Relaxed structures: CuAlGe2P4

One point defect at a time was put into CuAlGe2P4: P-on-Al antisite; Cu-on-Ge antisite (site 1 of 2). The perfect cell has 32 atoms. Its lattice was held, and the atoms relaxed.

CuAlGe2P4 (I-4), relaxed in PBE (GPAW):
{"group": "I-4", "cell": {"a": 5.45, "c": 10.815}, "sites": [["Al", "2b", 0, 0, 0.5], ["Cu", "2d", 0, 0.5, 0.75], ["Ge", "2a", 0, 0, 0], ["Ge", "2c", 0, 0.5, 0.25], ["P", "8g", 0.2425, 0.2544, 0.8706]]}

A neutral P-on-Al antisite in CuAlGe2P4 (I-4), 32-atom cell, relaxed in PBE (GPAW):
{"group": "I-4", "cell": {"a": 7.707, "c": 21.631}, "sites": [["Al", "2a", 0, 0, 0], ["Al", "2c", 0, 0.5, 0.25], ["Al", "2d", 0, 0.5, 0.75], ["Cu", "8g", 0.2452, 0.2485, 0.6239], ["Ge", "4e", 0, 0, 0.2462], ["Ge", "4f", 0, 0.5, 0.501], ["Ge", "8g", 0.2451, 0.7537, 0.624], ["P", "2b", 0, 0, 0.5], ["P", "8g", 0.0041, 0.7487, 0.9349], ["P", "8g", 0.0057, 0.2562, 0.1822], ["P", "8g", 0.0059, 0.2464, 0.6865], ["P", "8g", 0.0104, 0.757, 0.4391]]}

A neutral Cu-on-Ge antisite (site 1 of 2) in CuAlGe2P4 (I-4), 32-atom cell, relaxed in PBE (GPAW):
{"group": "I-4", "cell": {"a": 7.707, "c": 21.631}, "sites": [["Al", "4e", 0, 0, 0.2495], ["Al", "4f", 0, 0.5, 0.5026], ["Cu", "2a", 0, 0, 0], ["Cu", "8g", 0.249, 0.2504, 0.875], ["Ge", "2b", 0, 0, 0.5], ["Ge", "2c", 0, 0.5, 0.25], ["Ge", "2d", 0, 0.5, 0.75], ["Ge", "8g", 0.2431, 0.7481, 0.8776], ["P", "8g", 0.004, 0.7484, 0.1846], ["P", "8g", 0.006, 0.7485, 0.6851], ["P", "8g", 0.0065, 0.2494, 0.4357], ["P", "8g", 0.0095, 0.2415, 0.9381]]}
